Relaxed structures: MnSnCl6

Biaxial strain was applied to MnSnCl6 in the (0001) plane. Positive strain is tensile. The atoms and the rest of the lattice relaxed, so that the only stress is the imposed one.

MnSnCl6 (R3), +1% biaxial strain in the (0001) plane, spin-polarized, relaxed in rev-vdW-DF2 (VASP):
{"group": "R3", "cell": {"a": 6.385, "c": 17.439}, "sites": [["Cl", "9b", 0.0216, 0.3408, 0.414], ["Cl", "9b", 0.0242, 0.6862, 0.2524], ["Mn", "3a", 0, 0, 0.3342], ["Sn", "3a", 0, 0, 0.6665]]}

MnSnCl6 (R3), +2% biaxial strain in the (0001) plane, spin-polarized, relaxed in rev-vdW-DF2 (VASP):
{"group": "R3", "cell": {"a": 6.448, "c": 17.367}, "sites": [["Cl", "9b", 0.0244, 0.3414, 0.414], ["Cl", "9b", 0.0276, 0.6891, 0.2524], ["Mn", "3a", 0, 0, 0.3342], ["Sn", "3a", 0, 0, 0.6665]]}

MnSnCl6 (R3), +3% biaxial strain in the (0001) plane, spin-polarized, relaxed in rev-vdW-DF2 (VASP):
{"group": "R3", "cell": {"a": 6.512, "c": 17.297}, "sites": [["Cl", "9b", 0.0275, 0.3422, 0.4139], ["Cl", "9b", 0.0308, 0.692, 0.2525], ["Mn", "3a", 0, 0, 0.3343], ["Sn", "3a", 0, 0, 0.6665]]}

MnSnCl6 (R3), +3% biaxial strain in the (0001) plane, other dimensions held, spin-polarized, relaxed in rev-vdW-DF2 (VASP):
{"group": "R3", "cell": {"a": 6.512, "c": 17.512}, "sites": [["Cl", "9b", 0.0284, 0.3419, 0.4132], ["Cl", "9b", 0.0313, 0.6921, 0.2532], ["Mn", "3a", 0, 0, 0.3341], ["Sn", "3a", 0, 0, 0.6665]]}
